PbZnS2 (I4/mcm)

PbZnS2 was derived from PbCdTe2 (I4/mcm; itself made from InTe by substitution) by replacing Cd by Zn, then replacing Te by S.

PBEsol: plane-wave DFT (GPAW), gave the structure
PET-OMAD-S: machine-learned potential, relaxed for itself

Computing times, on virtual CPUs of a shared server
Method | k-points | One run
PBEsol (GPAW) | 7×7×7 | 3.6 min on 2 CPUs
r2SCAN (VASP) | 7×7×7 | not given
PET-OMAD-S | n/a | under 1 s on 1 CPU
One run is the wall time to compute the 8-atom cell from scratch, at fixed geometry with those k-points, plus any analysis of its bands, orbitals and charges, which differs between methods.

A machine-learned potential finds that this structure, once disturbed, distorts and gains at least 52 meV per atom. The formation energy's elemental references include the S8 molecule.

The crystal is tetragonal, I4/mcm (No. 140), with a = 7.097 Å, c = 6.422 Å. Its sites are Zn 4b (0, 1/2, 1/4); S 8h (0.326, 0.174, 0); Pb 4a (0, 0, 1/4).

At 0 K, local-orbital PW91 in the program SIESTA finds it unstable, with imaginary vibration at the zone centre (down to 44i cm⁻¹).

Method | Formation energy (eV/atom) | Volume per atom (Å³) | Highest TO phonon at Γ (cm⁻¹)
PBEsol | −0.539 | 20.21 | n/a
PET-OMAD-S | −0.546 | 20.25 | 314

It has no band gap in PBEsol. Local-orbital PW91 in the program SIESTA disagrees on the volume per atom, giving 21.74 Å³.